Relaxed structures: InScO3

One point defect at a time was put into InScO3: O vacancy (site 1 of 3); Sc vacancy. The perfect cell has 35 atoms. Its lattice was held, and the atoms relaxed.

A neutral O vacancy (site 1 of 3) in InScO3 (R3m), 35-atom cell, relaxed in r2SCAN (VASP):
{"group": "R3", "cell": {"a": 9.093, "c": 18.939}, "sites": [["In", "3a", 0, 0, 0.5231], ["In", "9b", 0.0479, 0.2381, 0.1883], ["In", "9b", 0.1427, 0.7137, 0.5214], ["O", "3a", 0, 0, 0.1324], ["O", "3a", 0, 0, 0.9081], ["O", "9b", 0.0459, 0.2349, 0.798], ["O", "9b", 0.048, 0.2386, 0.5755], ["O", "9b", 0.0501, 0.2397, 0.352], ["O", "9b", 0.1428, 0.7156, 0.6858], ["O", "9b", 0.1438, 0.7161, 0.9078], ["O", "9b", 0.1441, 0.7151, 0.1329], ["Sc", "3a", 0, 0, 0.0207], ["Sc", "9b", 0.0469, 0.2362, 0.6872], ["Sc", "9b", 0.1438, 0.7161, 0.021]]}

A neutral O vacancy (site 1 of 3) in InScO3 (R3m), 35-atom cell, relaxed in PBEsol (VASP):
{"group": "R3", "cell": {"a": 9.06, "c": 18.897}, "sites": [["In", "3a", 0, 0, 0.2376], ["In", "9b", 0.0479, 0.2381, 0.9022], ["In", "9b", 0.1427, 0.7136, 0.2353], ["O", "3a", 0, 0, 0.6227], ["O", "3a", 0, 0, 0.8464], ["O", "9b", 0.0456, 0.2342, 0.5117], ["O", "9b", 0.0481, 0.239, 0.2902], ["O", "9b", 0.0495, 0.2393, 0.0666], ["O", "9b", 0.1429, 0.7155, 0.4006], ["O", "9b", 0.1437, 0.7161, 0.6224], ["O", "9b", 0.1443, 0.7149, 0.8469], ["Sc", "3a", 0, 0, 0.7348], ["Sc", "9b", 0.0472, 0.2377, 0.4014], ["Sc", "9b", 0.1435, 0.7156, 0.7352]]}

A neutral Sc vacancy in InScO3 (R3m), 35-atom cell, spin-polarized, relaxed in r2SCAN (VASP):
{"group": "R3", "cell": {"a": 9.093, "c": 18.939}, "sites": [["In", "3a", 0, 0, 0.8079], ["In", "9b", 0.0469, 0.2431, 0.4751], ["In", "9b", 0.1364, 0.714, 0.8082], ["O", "3a", 0, 0, 0.1884], ["O", "3a", 0, 0, 0.424], ["O", "3a", 0, 0, 0.9706], ["O", "9b", 0.0472, 0.2345, 0.0868], ["O", "9b", 0.0496, 0.2371, 0.8598], ["O", "9b", 0.0539, 0.2398, 0.6375], ["O", "9b", 0.139, 0.7156, 0.9678], ["O", "9b", 0.1455, 0.7187, 0.419], ["O", "9b", 0.146, 0.7138, 0.1925], ["Sc", "9b", 0.0491, 0.2399, 0.9739], ["Sc", "9b", 0.1445, 0.7211, 0.3066]]}

A neutral Sc vacancy in InScO3 (R3m), 35-atom cell, spin-polarized, relaxed in PBEsol (VASP):
{"group": "R3", "cell": {"a": 9.06, "c": 18.897}, "sites": [["In", "3a", 0, 0, 0.8076], ["In", "9b", 0.0474, 0.2392, 0.4747], ["In", "9b", 0.1414, 0.7149, 0.8081], ["O", "3a", 0, 0, 0.1864], ["O", "3a", 0, 0, 0.4265], ["O", "3a", 0, 0, 0.9706], ["O", "9b", 0.0472, 0.2375, 0.8596], ["O", "9b", 0.0505, 0.2405, 0.0848], ["O", "9b", 0.0535, 0.2378, 0.6381], ["O", "9b", 0.1387, 0.7178, 0.9677], ["O", "9b", 0.142, 0.7154, 0.1944], ["O", "9b", 0.1429, 0.7162, 0.4192], ["Sc", "9b", 0.0459, 0.2385, 0.9731], ["Sc", "9b", 0.1444, 0.7209, 0.3074]]}
